CaRuO2Te (P4/mmm)

CaRuO2Te was built from SrRuO2S (P4/mmm; itself made from SrRuO3 by substitution) by replacing Sr by Ca, then replacing S by Te.

How was it computed?
PBE: plane-wave DFT (VASP), gave the structure
SevenNet-l3i5: machine-learned potential, relaxed for itself
WC: all-electron DFT with the Wu-Cohen GGA (FLEUR), at the PBE geometry

Computing times, on virtual CPUs of a shared server
Method | k-points | One run
PBE (VASP) | 9×9×7 | not given
WC (FLEUR) | 9×9×7 | 15 min on 6 CPUs
SevenNet-l3i5 | n/a | under 1 s on 1 CPU
One run is the wall time to compute the 5-atom cell from scratch, at fixed geometry with those k-points, plus any analysis of its bands, orbitals and charges, which differs between methods.

A machine-learned potential finds that this structure, once disturbed, distorts and gains at least 385 meV per atom. The density of states is a broadened average over interpolated bands, and can be 20% or more from the value at the Fermi level itself. Bulk CaRuO2Te was computed with parallel spins. At its relaxed geometry under PBE, one antiparallel start ends within 15 meV per magnetic atom, so the true order is left open.

Where are the atoms?
The crystal is tetragonal (P4/mmm). Its primitive cell in POSCAR format:
CaRuO2Te
1.0
4.0256 0 0
0 4.0256 0
0 0 5.6008
O Te Ca Ru
2 1 1 1
Direct
0.5 0 0
0 0.5 0
0 0 0.5
0.5 0.5 0.5
0 0 0

What does the calculation predict?
Method | Formation energy (eV/atom) | Spin moment per atom (μB) | Volume per atom (Å³) | Density of states at E_F (states/eV per atom)
PBE | −0.851 | 0.11 | 18.15 | 0.67
SevenNet-l3i5 | −0.847 | n/a | 18.26 | n/a
WC | n/a | 0.00 | n/a | 0.63

It has no band gap in PBE, and the states at the Fermi level are mainly Ru d and O p. With 12×12×9 k-points in place of 9×9×7, PBE gives a spin moment per atom of 0.05 μB.

What is known of its stability?
At 0 K, SevenNet-l3i5 finds it unstable, with imaginary vibration at the zone centre (down to 180i cm⁻¹).